Cubic MnPtAlSn from first principles

This crystal was built from MnNiGaSn (F-43m; itself made from Ni2MnSn by substitution) by replacing Ga by Al, then replacing Ni by Pt.

How was it computed?
Structure relaxed by PBE in the program GPAW. Also run on that structure: r2SCAN (VASP). Relaxed separately: the machine-learned potential PET-OMat-S.

Computing times, on virtual CPUs of a shared server
Method | k-points | One run
PBE (GPAW) | 11×11×11 | 2.5 min on 2 CPUs
r2SCAN (VASP) | 11×11×11 | not given
PET-OMat-S | n/a | under 1 s on 1 CPU
One run is the wall time to compute the 4-atom cell from scratch, at fixed geometry with those k-points, plus any analysis of its bands, orbitals and charges, which differs between methods.

A machine-learned potential finds that this structure, once disturbed, distorts and gains at least 237 meV per atom. The density of states is a broadened average over interpolated bands, and can be 20% or more from the value at the Fermi level itself. The formation energy's elemental references include antiferromagnetic fcc Mn. The Fermi velocity is from interpolated bands, which at times puts it 10 to 20% too low. The spins were started parallel, and another order may lie lower.

Where are the atoms?
Cubic, F-43m (No. 216), with a = 6.531 Å
Mn 4a (0, 0, 0)
Pt 4d (1/4, 1/4, 3/4)
Al 4c (1/4, 1/4, 1/4)
Sn 4b (0, 0, 1/2)

What does the calculation predict?
Property | PBE | PET-OMat-S | r2SCAN
Formation energy (eV/atom) | −0.018 | −0.082 | n/a
Spin moment per atom (μB) | 0.93 | n/a | 1.01
Volume per atom (Å³) | 17.41 | 17.48 | n/a
Density of states at E_F (states/eV per atom) | 0.56 | n/a | 0.33
Mean Fermi velocity (10⁵ m/s) | 3.0 | n/a | 5.6

It has no band gap in PBE.

What is known of its stability?
At 0 K, PET-OMat-S finds it unstable against strain.